Relaxed structures: InGaAl2N4

Films of InGaAl2N4 with (11-20) faces were cut to different thicknesses. Each has the bulk's composition, and bare surfaces. Indices refer to the conventional cell of the ordered crystal (P3m1). The in-plane lattice was held at the bulk's, and all atoms relaxed.

The (11-20) surface of InGaAl2N4 (P3m1), 4.9 Å film, relaxed in PBE (Quantum ESPRESSO):
24
Lattice="10.662 0 0 0 5.6307 0 0 0 16.251" pbc="T T F"
N 3.567 4.792 6.286
In 2.595 2.955 6.43
N 8.68 4.691 6.519
N 0.526 2.811 6.57
N 6.041 2.824 6.592
Ga 7.884 2.999 6.707
Al 5.309 4.494 6.716
Al 10.459 4.47 6.756
In 2.73 0.002 8.125
Ga 8.002 0.012 8.125
Al 10.624 1.843 8.125
Al 5.428 1.854 8.125
N 8.688 1.85 8.125
N 3.528 1.954 8.125
N 0.512 5.617 8.125
N 5.986 5.625 8.125
Ga 7.884 2.999 9.544
Al 5.309 4.494 9.535
Al 10.459 4.47 9.495
N 0.526 2.811 9.68
N 6.041 2.824 9.659
N 8.68 4.691 9.732
In 2.595 2.955 9.821
N 3.567 4.792 9.965

The (11-20) surface of InGaAl2N4 (P3m1), 6.5 Å film, relaxed in PBE (Quantum ESPRESSO):
32
Lattice="10.662 0 0 0 5.6307 0 0 0 17.8764" pbc="T T F"
N 3.579 4.785 6.225
In 2.609 2.952 6.404
N 8.682 4.673 6.546
N 0.548 2.837 6.62
N 6.045 2.851 6.651
Ga 7.88 2.999 6.79
Al 5.293 4.501 6.771
Al 10.447 4.468 6.846
In 2.682 5.627 7.992
Ga 7.977 0.016 8.056
Al 5.407 1.848 8.086
Al 10.6 1.837 8.076
N 3.516 1.935 8.064
N 8.674 1.851 8.134
N 0.493 5.624 8.137
N 5.979 5.627 8.123
N 0.493 2.809 9.739
N 8.674 4.667 9.742
N 5.979 2.812 9.754
Ga 7.977 2.831 9.82
Al 5.407 4.663 9.791
Al 10.6 4.653 9.8
N 3.516 4.75 9.813
In 2.682 2.811 9.885
Al 10.447 1.653 11.031
Ga 7.88 0.183 11.086
Al 5.293 1.686 11.106
N 6.045 0.035 11.225
N 0.548 0.022 11.257
N 8.682 1.857 11.331
In 2.609 0.136 11.472
N 3.579 1.969 11.652

The (11-20) surface of InGaAl2N4 (P3m1), 8.1 Å film, relaxed in PBE (Quantum ESPRESSO):
40
Lattice="10.662 0 0 0 5.6307 0 0 0 19.5019" pbc="T T F"
N 3.593 4.785 6.185
In 2.608 2.958 6.348
N 0.553 2.843 6.644
N 8.682 4.682 6.56
N 6.051 2.85 6.658
Ga 7.882 3.005 6.784
Al 5.298 4.5 6.769
Al 10.445 4.474 6.854
N 3.52 1.926 7.995
In 2.689 5.621 7.954
Ga 7.977 0.007 8.1
N 8.671 1.846 8.138
Al 5.41 1.855 8.111
Al 10.594 1.852 8.122
N 5.977 5.629 8.144
N 0.493 0.004 8.157
N 0.447 2.799 9.751
In 2.645 2.799 9.751
N 5.97 2.782 9.751
Ga 7.974 2.808 9.751
N 3.51 4.74 9.751
Al 5.406 4.666 9.751
N 8.634 4.69 9.751
Al 10.565 4.673 9.751
N 0.493 0.004 11.345
Ga 7.977 0.007 11.402
N 8.671 1.846 11.364
Al 5.41 1.855 11.391
Al 10.594 1.852 11.38
N 5.977 5.629 11.358
N 3.52 1.926 11.507
In 2.689 5.621 11.548
Al 10.445 4.474 12.648
Ga 7.882 3.005 12.717
Al 5.298 4.5 12.733
N 6.051 2.85 12.844
N 0.553 2.843 12.858
N 8.682 4.682 12.942
In 2.608 2.958 13.154
N 3.593 4.785 13.317
